Computed properties of BaCd2 (P6/mmm)

This crystal was derived from BaAg2 (Imma) by replacing Ag by Cd.

The geometry is from PBEsol (VASP, 520 eV cutoff) under symmetry constraints. Values from the machine-learned potential PET-OMAD-S and r2SCAN (VASP) follow a separate relaxation.

Computing times, on virtual CPUs of a shared Intel Xeon server
Method | k-points | One run
PBEsol (VASP) | 9×9×9 | 89 s on 1 CPU
r2SCAN (VASP) | 9×9×9 | 2.3 min on 2 CPUs
PET-OMAD-S | n/a | under 1 s on 1 CPU
One run is the wall time to compute the 3-atom cell from scratch, at fixed geometry with those k-points, plus any analysis of its bands, orbitals and charges, which differs between methods.

PBEsol: This metal's shear constants change too much with the k-mesh or smearing to give. The Fermi velocity is from interpolated bands, which at times puts it 10 to 20% too low. The density of states is a broadened average over interpolated bands, and can be 20% or more from the value at the Fermi level itself.

Property | Method and value
Formation energy (eV/atom) | PBEsol gives −0.317, PET-OMAD-S gives −0.295, r2SCAN gives −0.366
Volume per atom (Å³) | PBEsol gives 30.70, PET-OMAD-S gives 30.86, r2SCAN gives 33.73
Bulk modulus (GPa) | PBEsol gives 25, PET-OMAD-S gives 28
Density of states at E_F (states/eV per atom) | PBEsol gives 0.77, r2SCAN gives 0.86
Highest phonon at Γ (cm⁻¹) | PBEsol gives 111, PET-OMAD-S gives 108
Mean Fermi velocity (10⁵ m/s) | PBEsol gives 4.6, r2SCAN gives 4.6

It has no band gap in PBEsol.

At 0 K, PBEsol finds no imaginary vibration at the zone centre, though PET-OMAD-S finds it unstable, with imaginary vibration in a supercell of 48 atoms (down to 31i cm⁻¹).

data_BaCd2
_symmetry_space_group_name_H-M 'P6/mmm'
_symmetry_Int_Tables_number 191
_cell_length_a 5.161
_cell_length_b 5.161
_cell_length_c 3.993
_cell_angle_alpha 90
_cell_angle_beta 90
_cell_angle_gamma 120
loop_
_atom_site_label
_atom_site_fract_x
_atom_site_fract_y
_atom_site_fract_z
Cd1 0.3333 0.6667 0
Ba1 0 0 0.5